Computed properties of Hf3Au4 (R-3)

This crystal was modelled from Th3Au4 (R-3) by replacing Th by Hf.

The geometry is from r2SCAN (our DFT code, 500 eV cutoff) under symmetry constraints. Single-point runs followed with optB86b-vdW (VASP). Values from PBEsol (our DFT code) and the machine-learned potential SevenNet-0 follow a separate relaxation.

Computing times, on virtual CPUs of a shared Intel Xeon (Granite Rapids) server
Method | k-points | One run
r2SCAN (our DFT code) | 5×5×5 | 1.9 min on 2 CPUs
r2SCAN (VASP) | 5×5×5 | not given
PBEsol (our DFT code) | 5×5×5 | 3 min on 1 CPU
optB86b-vdW (VASP) | 5×5×5 | not given
r2SCAN+SOC (our DFT code) | 5×5×5 | 7.7 min on 4 CPUs
SevenNet-0 | n/a | under 1 s on 1 CPU
One run is the wall time to compute the 14-atom cell from scratch, at fixed geometry with those k-points, plus any analysis of its bands, orbitals and charges, which differs between methods.

A machine-learned potential finds that this structure, once disturbed, distorts and gains at least 10 meV per atom. The density of states is a broadened average over interpolated bands, and can be 20% or more from the value at the Fermi level itself.

Method | Formation energy (eV/atom) | Volume per atom (Å³) | Bulk modulus (GPa) | Density of states within 0.4 eV of E_F (states/eV per atom)
r2SCAN | −0.487 | 19.12 | n/a | 0.75
PBEsol | −0.494 | 18.73 | n/a | 0.80
SevenNet-0 | −0.533 | 19.43 | 153 | n/a
optB86b-vdW | n/a | n/a | n/a | 0.83

It has no band gap in r2SCAN.

At 0 K, SevenNet-0 finds no imaginary vibration at the zone centre.

Trigonal, R-3 (No. 148, hexagonal axes), with a = 12.747 Å, c = 5.706 Å
Au 3a (0, 0, 0), 3b (0, 0, 1/2), 18f (0.3971, 0.1182, 0.042)
Hf 18f (0.0472, 0.2191, 0.219)